Relaxed structures: Mg3As2

Superlattices of Mg3As2 and Mg3P2 were built with (0001) interfaces. Each has n planes of As and then n of P, and n was varied. Each stands free: its atoms and lattice relaxed, so the two kinds of layer share one in-plane lattice. The two pure crystals are given unstrained, in the same structure.

Mg3As2 (P-3m1), relaxed in WC (GPAW):
{"group": "P-3m1", "cell": {"a": 4.265, "c": 6.697}, "sites": [["As", "2d", "1/3", "2/3", 0.7707], ["Mg", "1a", 0, 0, 0], ["Mg", "2d", "1/3", "2/3", 0.3582]]}

Mg3AsP (P3m1), 1 + 1 superlattice, relaxed in WC (GPAW):
{"group": "P3m1", "cell": {"a": 4.202, "c": 6.598}, "sites": [["As", "1c", "2/3", "1/3", 0.2263], ["Mg", "1a", 0, 0, 0.9964], ["Mg", "1b", "1/3", "2/3", 0.363], ["Mg", "1c", "2/3", "1/3", 0.6499], ["P", "1b", "1/3", "2/3", 0.7644]]}
